Relaxed structures: Sc2PbZrO6

One point defect at a time was put into Sc2PbZrO6: O vacancy (site 1 of 2); O vacancy (site 2 of 2); Pb interstitial. The perfect cell has 30 atoms. Its lattice was held, and the atoms relaxed.

Sc2PbZrO6 (R3), relaxed in HSE06:
{"group": "R3", "cell": {"a": 5.554, "c": 14.622}, "sites": [["O", "9b", 0.0049, 0.6554, 0.542], ["O", "9b", 0.0271, 0.4425, 0.051], ["Pb", "3a", 0, 0, 0.0151], ["Sc", "3a", 0, 0, 0.2786], ["Sc", "3a", 0, 0, 0.7858], ["Zr", "3a", 0, 0, 0.4878]]}

Sc2PbZrO6 (R3), relaxed in r2SCAN+rVV10:
{"group": "R3", "cell": {"a": 5.554, "c": 14.54}, "sites": [["O", "9b", 0.0182, 0.6785, 0.791], ["O", "9b", 0.1096, 0.3598, 0.2831], ["Pb", "3a", 0, 0, 0.9843], ["Sc", "3a", 0, 0, 0.2145], ["Sc", "3a", 0, 0, 0.7216], ["Zr", "3a", 0, 0, 0.5113]]}

A neutral O vacancy (site 1 of 2) in Sc2PbZrO6 (R3), 30-atom cell, relaxed in HSE06:
29
Lattice="2.7772 4.8102 0 5.5543 0 0 0 0 -14.6223" pbc="T T T"
Sc 2.759 1.58 -13.814
O 0.9 1.484 -12.856
O 3.631 3.221 -12.851
O 6.534 4.799 -12.871
Zr 5.549 3.162 -12.035
Sc 2.765 4.727 -11.512
O 5.203 1.664 -10.513
O 6.918 3.698 -10.484
O 4.411 4.178 -10.503
Pb 2.886 1.264 -9.807
Sc 5.512 3.051 -9.04
O 6.559 1.752 -7.852
O 3.778 3.21 -7.848
Zr 0.148 0.07 -7.077
Sc 2.805 1.737 -6.593
O 4.462 1.074 -5.688
O 1.506 0.482 -5.586
O 2.408 3.412 -5.581
Pb 5.588 3.282 -5.104
Sc 5.542 0.044 -4.031
O 6.385 1.676 -3.069
O 6.471 4.757 -3.094
O 3.737 3.302 -3.045
Zr 2.758 1.633 -2.25
Sc 5.533 3.22 -1.74
O 2.377 0.146 -0.769
O 4.235 2.006 -0.763
O 1.677 2.681 -0.752
Pb 5.536 0.001 -0.211

A neutral O vacancy (site 1 of 2) in Sc2PbZrO6 (R3), 30-atom cell, relaxed in PBEsol:
29
Lattice="2.7698 4.7974 0 5.5395 0 0 0 0 -14.529" pbc="T T T"
Sc 2.752 1.577 -13.721
O 0.894 1.473 -12.777
O 3.619 3.222 -12.777
O 6.524 4.788 -12.79
Zr 5.534 3.157 -11.966
Sc 2.754 4.717 -11.444
O 5.192 1.658 -10.441
O 6.911 3.682 -10.401
O 4.392 4.164 -10.432
Pb 2.863 1.285 -9.754
Sc 5.493 3.044 -8.973
O 1.01 1.75 -7.805
O 3.755 3.187 -7.817
Zr 0.147 0.063 -7.043
Sc 2.795 1.724 -6.549
O 4.445 1.064 -5.641
O 1.497 0.489 -5.539
O 2.418 3.396 -5.538
Pb 5.569 3.266 -5.08
Sc 5.527 0.046 -4.004
O 6.367 1.68 -3.055
O 6.453 4.74 -3.074
O 3.736 3.295 -3.03
Zr 2.753 1.629 -2.246
Sc 5.521 3.213 -1.728
O 2.38 0.143 -0.753
O 4.223 2.011 -0.747
O 1.666 2.668 -0.735
Pb 5.525 0.003 -0.22

A neutral O vacancy (site 1 of 2) in Sc2PbZrO6 (R3), 30-atom cell, relaxed in r2SCAN:
29
Lattice="2.7826 4.8196 0 5.5651 0 0 0 0 -14.6176" pbc="T T T"
Sc 2.767 1.583 -13.807
O 0.903 1.482 -12.855
O 3.637 3.231 -12.851
O 6.553 4.811 -12.868
Zr 5.563 3.17 -12.039
Sc 2.772 4.738 -11.509
O 5.215 1.667 -10.506
O 6.942 3.701 -10.473
O 4.42 4.19 -10.497
Pb 2.889 1.279 -9.803
Sc 5.523 3.062 -9.033
O 6.574 1.758 -7.852
O 3.784 3.212 -7.851
Zr 0.141 0.068 -7.085
Sc 2.807 1.735 -6.588
O 4.465 1.076 -5.679
O 1.505 0.483 -5.58
O 2.412 3.414 -5.576
Pb 5.593 3.283 -5.104
Sc 5.551 0.043 -4.031
O 6.394 1.681 -3.071
O 6.483 4.762 -3.093
O 3.748 3.31 -3.048
Zr 2.763 1.635 -2.257
Sc 5.545 3.226 -1.736
O 2.384 0.143 -0.763
O 4.244 2.013 -0.758
O 1.677 2.685 -0.746
Pb 5.549 0.002 -0.217

A neutral O vacancy (site 1 of 2) in Sc2PbZrO6 (R3), 30-atom cell, relaxed in r2SCAN+rVV10:
29
Lattice="2.7769 4.8097 0 5.5538 0 0 0 0 -14.5402" pbc="T T T"
Sc 2.765 1.581 -13.731
O 0.902 1.476 -12.786
O 3.633 3.23 -12.784
O 6.549 4.805 -12.796
Zr 5.556 3.165 -11.977
Sc 2.771 4.734 -11.448
O 5.207 1.668 -10.443
O 6.942 3.689 -10.408
O 4.418 4.189 -10.437
Pb 2.882 1.3 -9.765
Sc 5.518 3.072 -8.976
O 6.558 1.752 -7.812
O 3.77 3.198 -7.817
Zr 0.126 0.062 -7.059
Sc 2.793 1.722 -6.555
O 4.449 1.068 -5.644
O 1.494 0.478 -5.548
O 2.405 3.4 -5.545
Pb 5.574 3.271 -5.084
Sc 5.538 0.041 -4.013
O 6.378 1.678 -3.055
O 6.466 4.745 -3.077
O 3.745 3.301 -3.034
Zr 2.758 1.63 -2.25
Sc 5.535 3.219 -1.727
O 2.382 0.141 -0.751
O 4.236 2.01 -0.748
O 1.673 2.678 -0.735
Pb 5.541 0.002 -0.227

A neutral O vacancy (site 2 of 2) in Sc2PbZrO6 (R3), 30-atom cell, relaxed in HSE06:
29
Lattice="2.7772 4.8102 0 5.5543 0 0 0 0 -14.6223" pbc="T T T"
Sc 2.787 1.615 -13.824
O 3.773 0.076 -12.788
O 0.959 1.556 -12.779
O 3.63 3.24 -12.776
Zr 5.558 3.236 -12.01
Sc 5.566 0.038 -11.498
O 5.174 1.772 -10.488
O 7.035 3.653 -10.469
O 4.483 4.319 -10.494
Pb 2.787 1.666 -10.02
Sc 5.562 3.255 -8.959
O 0.989 1.698 -7.958
O 3.702 3.148 -7.982
O 3.616 0.081 -7.842
Zr 2.798 4.808 -7.168
Sc 2.696 1.625 -6.656
O 2.443 3.401 -5.657
O 1.34 0.552 -5.632
Pb 5.348 2.822 -5.149
Sc 2.791 4.688 -4.033
O 6.416 1.578 -3.053
O 3.806 3.201 -3.057
O 6.624 4.736 -2.911
Zr 2.799 1.552 -2.248
Sc 5.59 3.184 -1.757
O 2.379 0.107 -0.732
O 4.26 2.003 -0.725
O 1.713 2.658 -0.742
Pb 5.549 0 -0.258

A neutral O vacancy (site 2 of 2) in Sc2PbZrO6 (R3), 30-atom cell, relaxed in PBEsol:
29
Lattice="2.7698 4.7974 0 5.5395 0 0 0 0 -14.529" pbc="T T T"
Sc 2.778 1.612 -13.736
O 3.769 0.074 -12.713
O 0.95 1.542 -12.707
O 3.615 3.238 -12.701
Zr 5.543 3.223 -11.941
Sc 5.55 0.032 -11.422
O 5.171 1.758 -10.41
O 7.013 3.648 -10.392
O 4.462 4.294 -10.411
Pb 2.781 1.65 -9.954
Sc 5.548 3.238 -8.892
O 1 1.682 -7.911
O 3.688 3.112 -7.927
O 3.603 0.073 -7.792
Zr 2.796 4.789 -7.136
Sc 2.696 1.613 -6.607
O 1.354 0.514 -5.589
O 2.412 3.376 -5.608
Pb 5.365 2.86 -5.109
Sc 2.777 4.689 -4.011
O 6.391 1.599 -3.054
O 3.803 3.212 -3.042
O 6.596 4.726 -2.907
Zr 2.787 1.563 -2.251
Sc 5.57 3.187 -1.745
O 2.378 0.114 -0.721
O 4.245 2.014 -0.716
O 1.699 2.653 -0.732
Pb 5.533 0.007 -0.252

A neutral O vacancy (site 2 of 2) in Sc2PbZrO6 (R3), 30-atom cell, relaxed in r2SCAN:
29
Lattice="2.7826 4.8196 0 5.5651 0 0 0 0 -14.6176" pbc="T T T"
Sc 2.791 1.62 -13.819
O 3.783 0.078 -12.787
O 0.959 1.553 -12.781
O 3.633 3.25 -12.776
Zr 5.569 3.241 -12.013
Sc 5.576 0.035 -11.489
O 5.187 1.77 -10.48
O 7.051 3.661 -10.46
O 4.487 4.323 -10.482
Pb 2.793 1.663 -10.012
Sc 5.574 3.256 -8.951
O 0.999 1.696 -7.961
O 3.711 3.135 -7.976
O 3.62 0.076 -7.843
Zr 2.806 4.813 -7.177
Sc 2.709 1.623 -6.647
O 1.355 0.529 -5.628
O 2.43 3.397 -5.65
Pb 5.373 2.848 -5.139
Sc 2.792 4.705 -4.038
O 6.423 1.596 -3.063
O 3.817 3.219 -3.06
O 6.632 4.749 -2.918
Zr 2.801 1.565 -2.257
Sc 5.597 3.198 -1.752
O 2.384 0.111 -0.727
O 4.269 2.016 -0.721
O 1.711 2.669 -0.738
Pb 5.56 0.005 -0.252

A neutral O vacancy (site 2 of 2) in Sc2PbZrO6 (R3), 30-atom cell, relaxed in r2SCAN+rVV10:
29
Lattice="2.7769 4.8097 0 5.5538 0 0 0 0 -14.5402" pbc="T T T"
Sc 2.785 1.617 -13.744
O 3.779 0.078 -12.72
O 0.955 1.545 -12.715
O 3.622 3.246 -12.709
Zr 5.557 3.233 -11.953
Sc 5.565 0.033 -11.428
O 5.179 1.764 -10.418
O 7.037 3.653 -10.399
O 4.477 4.311 -10.418
Pb 2.788 1.655 -9.965
Sc 5.565 3.246 -8.899
O 1.007 1.689 -7.919
O 3.706 3.116 -7.928
O 3.613 0.074 -7.803
Zr 2.803 4.802 -7.146
Sc 2.711 1.615 -6.606
O 1.359 0.515 -5.594
O 2.415 3.386 -5.616
Pb 5.37 2.856 -5.121
Sc 2.782 4.703 -4.019
O 6.403 1.602 -3.052
O 3.81 3.221 -3.044
O 6.612 4.74 -2.908
Zr 2.792 1.568 -2.252
Sc 5.582 3.196 -1.744
O 2.379 0.114 -0.719
O 4.258 2.016 -0.715
O 1.703 2.665 -0.73
Pb 5.546 0.007 -0.259

A neutral Pb interstitial in Sc2PbZrO6 (R3), 30-atom cell, relaxed in HSE06:
31
Lattice="2.7772 4.8102 0 5.5543 0 0 0 0 -14.6223" pbc="T T T"
Pb 5.752 2.86 -14.427
Sc 2.866 1.488 -13.294
O 1.033 1.434 -12.454
O 3.799 0.084 -12.338
O 3.531 3.051 -12.302
Zr 5.552 3.163 -11.608
Sc 2.787 4.743 -11.209
O 5.199 1.662 -10.203
O 7.059 3.556 -10.171
O 4.481 4.247 -10.188
Pb 2.795 1.552 -9.761
Sc 5.568 3.145 -8.715
O 1.027 1.607 -7.804
O 3.745 3.026 -7.759
O 6.348 4.791 -7.79
Zr 2.756 4.754 -7.1
Sc 2.743 1.542 -6.463
O 4.534 1.05 -5.677
O 1.411 0.327 -5.59
O 2.349 3.307 -5.571
Pb 5.434 3.148 -5.502
Sc 8.295 4.749 -4.049
O 3.449 0.282 -3.558
O 4.05 3.026 -3.476
O 6.435 1.563 -3.064
Sc 5.739 3.452 -2.56
Zr 2.775 1.737 -2.373
O 2.178 3.754 -2.161
O 5.098 4.758 -1.111
O 3.667 2.162 -0.467
Pb 2.99 4.596 -0.321

A neutral Pb interstitial in Sc2PbZrO6 (R3), 30-atom cell, relaxed in PBEsol:
31
Lattice="2.7698 4.7974 0 5.5395 0 0 0 0 -14.529" pbc="T T T"
Pb 6.023 2.744 -14.167
Sc 3.073 1.434 -13.452
O 6.655 4.709 -12.493
O 1.296 1.359 -12.351
O 3.561 3.056 -12.343
Zr 5.537 3.101 -11.505
Sc 2.81 4.677 -11.231
O 5.182 1.601 -10.185
O 7.03 3.585 -10.111
O 4.442 4.197 -10.131
Pb 2.738 1.54 -9.76
Sc 5.509 3.149 -8.627
O 0.985 1.595 -7.794
O 3.502 0.01 -7.749
O 3.672 3.044 -7.718
Zr 8.226 4.768 -7.042
Sc 2.67 1.572 -6.431
O 4.423 1.057 -5.595
O 1.317 0.409 -5.51
O 2.284 3.316 -5.512
Pb 5.345 3.217 -5.392
Sc 8.152 4.764 -3.987
O 3.254 0.214 -3.51
O 4.013 3.051 -3.467
O 6.26 1.481 -2.764
Zr 2.732 1.746 -2.364
Sc 5.575 3.417 -2.313
O 7.604 3.727 -2.234
O 2.553 0.152 -0.805
O 3.982 2.379 -0.762
Pb 3.016 4.522 -0.358

A neutral Pb interstitial in Sc2PbZrO6 (R3), 30-atom cell, relaxed in r2SCAN:
31
Lattice="2.7826 4.8196 0 5.5651 0 0 0 0 -14.6176" pbc="T T T"
Pb 6.009 2.807 -14.245
Sc 3.035 1.45 -13.502
O 6.667 4.77 -12.547
O 1.244 1.348 -12.447
O 3.53 3.04 -12.372
Zr 5.539 3.121 -11.573
Sc 2.803 4.705 -11.292
O 5.192 1.617 -10.243
O 7.047 3.591 -10.178
O 4.456 4.23 -10.194
Pb 2.744 1.552 -9.818
Sc 5.534 3.167 -8.687
O 3.526 0.005 -7.795
O 0.987 1.609 -7.832
O 3.692 3.062 -7.763
Zr 8.27 4.793 -7.086
Sc 2.692 1.579 -6.473
O 1.342 0.398 -5.551
O 4.458 1.066 -5.638
O 2.312 3.328 -5.54
Pb 5.376 3.229 -5.423
Sc 8.213 4.781 -4.026
O 3.303 0.211 -3.528
O 4.072 3.052 -3.483
O 6.321 1.473 -2.789
Zr 2.773 1.745 -2.384
Sc 5.644 3.423 -2.339
O 7.675 3.733 -2.259
O 2.551 0.133 -0.842
O 3.982 2.377 -0.738
Pb 3.049 4.563 -0.409

A neutral Pb interstitial in Sc2PbZrO6 (R3), 30-atom cell, relaxed in r2SCAN+rVV10:
31
Lattice="2.7769 4.8097 0 5.5538 0 0 0 0 -14.5402" pbc="T T T"
Pb 5.855 2.832 -14.297
Sc 2.903 1.44 -13.332
O 1.095 1.382 -12.392
O 3.822 0.062 -12.316
O 3.531 3.029 -12.296
Zr 5.555 3.132 -11.54
Sc 2.797 4.713 -11.174
O 5.203 1.626 -10.15
O 7.063 3.55 -10.109
O 4.47 4.217 -10.131
Pb 2.788 1.531 -9.74
Sc 5.558 3.132 -8.651
O 1.03 1.594 -7.778
O 6.326 4.794 -7.752
O 3.724 3.014 -7.724
Zr 2.742 4.751 -7.077
Sc 2.726 1.544 -6.422
O 4.513 1.051 -5.632
O 1.385 0.34 -5.544
O 2.327 3.304 -5.524
Pb 5.422 3.166 -5.444
Sc 8.253 4.773 -4.019
O 3.369 0.278 -3.544
O 4.038 3.057 -3.458
O 6.374 1.573 -2.985
Sc 5.69 3.474 -2.467
Zr 2.758 1.77 -2.368
O 7.702 3.791 -2.165
O 2.405 0.037 -0.962
O 3.783 2.256 -0.55
Pb 3.002 4.584 -0.293
